Mo2HfSe6 (C2/m)

This crystal was derived from Sn2PtSe6 (C2/m; itself made from SnSe2 by substitution) by replacing Sn by Mo, then replacing Pt by Hf.

The geometry is from r2SCAN+rVV10 (VASP, 500 eV cutoff) under symmetry constraints. Values from rev-vdW-DF2 (VASP) follow a separate relaxation.

Computing times, on virtual CPUs of a shared Intel Xeon server
Method | k-points | One run
r2SCAN+rVV10 (VASP) | 9×9×4 | 3 min on 8 CPUs
rev-vdW-DF2 (VASP) | 9×9×4 | 2 min on 4 CPUs
TASK (VASP) | 9×9×4 | 2.9 min on 4 CPUs
One run is the wall time to compute the 9-atom cell from scratch, at fixed geometry with those k-points, plus any analysis of its bands, orbitals and charges, which differs between methods.

A machine-learned potential finds that this structure, once disturbed, distorts and gains at least 7 meV per atom. The density of states is a broadened average over interpolated bands, and can be 20% or more from the value at the Fermi level itself.

The crystal is monoclinic (C2/m). Its primitive cell in POSCAR format:
Mo2HfSe6
1.0
-3.4453 0 0
1.7227 7.2199 0.6086
0 -2.5066 -8.3657
Se Mo Hf
6 2 1
Direct
0.1315 0.2629 0.0371
0.5186 0.0371 0.289
0.8036 0.6072 0.3439
0.1964 0.3928 0.6561
0.4814 0.9629 0.711
0.8685 0.7371 0.9629
0.3153 0.6307 0.1256
0.6847 0.3693 0.8744
0 0 0.5

Property | r2SCAN+rVV10 | rev-vdW-DF2
Formation energy (eV/atom) | −0.873 | −0.768
Volume per atom (Å³) | 22.54 | 22.12
Density of states at E_F (states/eV per atom) | 0.25 | 0.29

It has no band gap in r2SCAN+rVV10, and the states at the Fermi level are mainly Se p and Mo d.